Relaxed structures: BaPtTe

In BaPtTe, every Te atom was replaced by S or Se. Each began in the structure of BaPtTe, and the atoms and the lattice relaxed within its symmetry.

BaPtTe (P63/mmc), relaxed in PBEsol (Quantum ESPRESSO):
{"group": "P6_3/mmc", "cell": {"a": 4.64, "c": 9.114}, "sites": [["Ba", "2a", 0, 0, 0], ["Pt", "2c", "1/3", "2/3", 0.25], ["Te", "2d", "1/3", "2/3", 0.75]]}

BaPtS (P63/mmc), unstable to distortion according to a learned potential, relaxed in PBEsol (Quantum ESPRESSO):
{"group": "P6_3/mmc", "cell": {"a": 4.253, "c": 8.763}, "sites": [["Ba", "2a", 0, 0, 0], ["Pt", "2c", "1/3", "2/3", 0.25], ["S", "2d", "1/3", "2/3", 0.75]]}

BaPtSe (P63/mmc), relaxed in PBEsol (Quantum ESPRESSO):
{"group": "P6_3/mmc", "cell": {"a": 4.422, "c": 8.816}, "sites": [["Ba", "2a", 0, 0, 0], ["Pt", "2c", "1/3", "2/3", 0.25], ["Se", "2d", "1/3", "2/3", 0.75]]}

BaPtSe (P63/mmc), held on the lattice of BaPtTe, relaxed in r2SCAN (VASP):
{"group": "P6_3/mmc", "cell": {"a": 4.666, "c": 9.292}, "sites": [["Ba", "2a", 0, 0, 0], ["Pt", "2c", "1/3", "2/3", 0.25], ["Se", "2d", "1/3", "2/3", 0.75]]}

BaPtSe (P63/mmc), held on the lattice of BaPtTe, relaxed in PBEsol (Quantum ESPRESSO):
{"group": "P6_3/mmc", "cell": {"a": 4.64, "c": 9.117}, "sites": [["Ba", "2a", 0, 0, 0], ["Pt", "2c", "1/3", "2/3", 0.25], ["Se", "2d", "1/3", "2/3", 0.75]]}
